Relaxed structures: HfZrCN

Films of HfZrCN with (100) faces were cut to different thicknesses. Each has the bulk's composition, and bare surfaces. Indices refer to the conventional cell of the ordered crystal (I-4m2). On the tetragonal axes of the simpler crystal in which Zr and Hf aren't told apart, (100) is of the type {110}. The in-plane lattice was held at the bulk's, and all atoms relaxed.

The (100) surface of HfZrCN (I-4m2), 4.6 Å film, relaxed in r2SCAN:
16
Lattice="4.6177 0 0 0 9.2242 0 0 0 15.2926" pbc="T T F"
N 2.309 2.334 6.525
C 0 4.635 6.469
N 2.309 6.892 6.54
C 0 9.199 6.461
Zr 2.309 9.206 6.543
Zr 0 2.318 6.551
Hf 2.309 4.628 6.6
Hf 0 6.908 6.615
Hf 0 0.016 8.693
Hf 2.309 2.296 8.678
Zr 0 4.594 8.75
Zr 2.309 6.93 8.742
C 2.309 0.023 8.823
N 0 2.28 8.752
C 2.309 4.587 8.831
N 0 6.947 8.767

The (100) surface of HfZrCN (I-4m2), 4.6 Å film, relaxed in PBEsol:
16
Lattice="4.585 0 0 0 9.1604 0 0 0 15.2926" pbc="T T F"
N 2.293 2.313 6.513
C 0 4.6 6.48
N 2.293 6.848 6.525
C 0 9.139 6.473
Zr 2.293 9.145 6.549
Zr 0 2.3 6.567
Hf 2.293 4.594 6.598
Hf 0 6.862 6.624
Hf 0 0.013 8.695
Hf 2.293 2.282 8.669
Zr 0 4.565 8.744
Zr 2.293 6.88 8.726
C 2.293 0.02 8.812
N 0 2.268 8.767
C 2.293 4.559 8.819
N 0 6.894 8.78

The (100) surface of HfZrCN (I-4m2), 6.9 Å film, relaxed in r2SCAN:
24
Lattice="4.6177 0 0 0 9.2242 0 0 0 17.5851" pbc="T T F"
C 0 4.633 6.415
C 0 9.202 6.443
N 2.309 2.333 6.525
N 2.309 6.892 6.504
Zr 0 2.313 6.591
Hf 2.309 4.619 6.587
Hf 0 6.912 6.621
Zr 2.309 9.216 6.564
Hf 0 0.008 8.793
C 2.309 0.02 8.793
N 0 2.284 8.793
Hf 2.309 2.303 8.793
Zr 0 4.603 8.793
C 2.309 4.593 8.793
N 0 6.939 8.793
Zr 2.309 6.922 8.793
Zr 0 2.313 10.994
Hf 2.309 4.619 10.998
Hf 0 6.912 10.964
Zr 2.309 9.216 11.022
N 2.309 2.333 11.06
N 2.309 6.892 11.081
C 0 9.202 11.142
C 0 4.633 11.17

The (100) surface of HfZrCN (I-4m2), 6.9 Å film, relaxed in PBEsol:
24
Lattice="4.585 0 0 0 9.1604 0 0 0 17.5851" pbc="T T F"
C 0 4.598 6.435
N 2.293 2.312 6.526
N 2.293 6.849 6.506
C 0 9.142 6.462
Zr 0 2.296 6.61
Hf 2.293 4.586 6.598
Hf 0 6.866 6.636
Zr 2.293 9.154 6.577
Hf 0 0.008 8.793
C 2.293 0.017 8.793
N 0 2.272 8.793
Hf 2.293 2.288 8.793
Zr 0 4.572 8.793
C 2.293 4.564 8.793
N 0 6.888 8.793
Zr 2.293 6.873 8.793
Hf 0 6.866 10.949
Zr 0 2.296 10.975
Hf 2.293 4.586 10.987
Zr 2.293 9.154 11.008
N 2.293 2.312 11.059
N 2.293 6.849 11.079
C 0 9.142 11.123
C 0 4.598 11.15

The (100) surface of HfZrCN (I-4m2), 9.2 Å film, relaxed in r2SCAN:
32
Lattice="4.6177 0 0 0 9.2242 0 0 0 19.8777" pbc="T T F"
C 0 4.633 6.412
C 0 9.201 6.423
N 2.309 2.334 6.546
N 2.309 6.892 6.539
Zr 2.309 9.21 6.549
Zr 0 2.317 6.567
Hf 2.309 4.625 6.589
Hf 0 6.909 6.612
C 2.309 0.022 8.712
N 0 2.282 8.701
C 2.309 4.59 8.743
N 0 6.942 8.725
Hf 0 0.006 8.813
Hf 2.309 2.303 8.814
Zr 0 4.606 8.835
Zr 2.309 6.921 8.844
Zr 0 2.309 11.034
Zr 2.309 9.218 11.043
Hf 2.309 4.618 11.065
Hf 0 6.915 11.063
C 0 9.202 11.135
N 2.309 2.33 11.152
C 0 4.634 11.166
N 2.309 6.894 11.177
Hf 0 0.013 13.289
N 0 2.28 13.339
Hf 2.309 2.297 13.266
Zr 0 4.598 13.329
N 0 6.946 13.331
Zr 2.309 6.929 13.311
C 2.309 0.021 13.465
C 2.309 4.589 13.454

The (100) surface of HfZrCN (I-4m2), 9.2 Å film, relaxed in PBEsol:
32
Lattice="4.585 0 0 0 9.1604 0 0 0 19.8777" pbc="T T F"
C 0 4.598 6.439
N 2.293 6.849 6.546
C 0 9.141 6.452
Zr 0 2.299 6.596
N 2.293 2.313 6.553
Hf 2.293 4.59 6.606
Hf 0 6.863 6.635
Zr 2.293 9.149 6.571
C 2.293 0.019 8.727
N 0 2.269 8.721
N 0 6.891 8.742
Hf 0 0.006 8.818
Hf 2.293 2.288 8.825
Zr 0 4.574 8.837
C 2.293 4.561 8.754
Zr 2.293 6.873 8.848
Zr 0 2.293 11.03
Zr 2.293 9.154 11.041
N 2.293 2.311 11.136
Hf 2.293 4.586 11.06
Hf 0 6.868 11.053
C 0 9.142 11.124
C 0 4.599 11.15
N 2.293 6.85 11.157
Hf 2.293 2.283 13.242
Hf 0 0.01 13.272
N 0 2.268 13.331
Zr 0 4.569 13.307
N 0 6.893 13.325
Zr 2.293 6.879 13.282
C 2.293 0.018 13.438
C 2.293 4.561 13.425

The (100) surface of HfZrCN (I-4m2), 11.5 Å film, relaxed in r2SCAN:
40
Lattice="4.6177 0 0 0 9.2242 0 0 0 22.1702" pbc="T T F"
C 0 4.631 6.407
C 0 9.204 6.425
N 2.309 6.892 6.546
Zr 2.309 9.216 6.55
Zr 0 2.314 6.571
N 2.309 2.333 6.558
Hf 2.309 4.62 6.58
Hf 0 6.911 6.609
C 2.309 0.022 8.709
N 0 2.282 8.717
C 2.309 4.59 8.726
N 0 6.942 8.727
Hf 0 0.006 8.826
Hf 2.309 2.301 8.842
Zr 0 4.606 8.834
Zr 2.309 6.924 8.857
Zr 2.309 0 11.085
Zr 0 2.303 11.085
N 2.309 2.34 11.085
C 0 4.638 11.085
Hf 2.309 4.611 11.085
Hf 0 6.921 11.085
N 2.309 6.882 11.085
C 0 9.199 11.085
Hf 0 0.006 13.344
Hf 2.309 2.301 13.328
Zr 0 4.606 13.336
Zr 2.309 6.924 13.313
C 2.309 4.59 13.444
N 0 6.942 13.444
C 2.309 0.022 13.461
N 0 2.282 13.453
Zr 0 2.314 15.599
N 2.309 2.333 15.613
Hf 2.309 4.62 15.59
Hf 0 6.911 15.562
N 2.309 6.892 15.625
Zr 2.309 9.216 15.621
C 0 9.204 15.745
C 0 4.631 15.764

The (100) surface of HfZrCN (I-4m2), 11.5 Å film, relaxed in PBEsol:
40
Lattice="4.585 0 0 0 9.1604 0 0 0 22.1702" pbc="T T F"
C 0 4.597 6.442
C 0 9.143 6.463
Zr 0 2.297 6.608
N 2.293 2.312 6.57
Hf 2.293 4.586 6.605
N 2.293 6.849 6.559
Hf 0 6.865 6.64
Zr 2.293 9.154 6.578
C 2.293 0.019 8.731
N 0 2.269 8.746
C 2.293 4.561 8.745
Hf 0 0.005 8.834
Zr 0 4.575 8.841
N 0 6.891 8.753
Hf 2.293 2.287 8.855
Zr 2.293 6.874 8.867
Zr 2.293 0 11.085
Zr 0 2.288 11.085
N 2.293 2.319 11.085
C 0 4.602 11.085
Hf 2.293 4.579 11.085
N 2.293 6.84 11.085
Hf 0 6.873 11.085
C 0 9.139 11.085
Hf 0 0.005 13.336
Hf 2.293 2.287 13.315
Zr 0 4.575 13.33
Zr 2.293 6.874 13.303
C 2.293 0.019 13.44
N 0 2.269 13.424
C 2.293 4.561 13.425
N 0 6.891 13.418
Hf 0 6.865 15.53
Zr 0 2.297 15.562
N 2.293 2.312 15.6
Hf 2.293 4.586 15.565
N 2.293 6.849 15.611
Zr 2.293 9.154 15.592
C 0 4.597 15.728
C 0 9.143 15.707
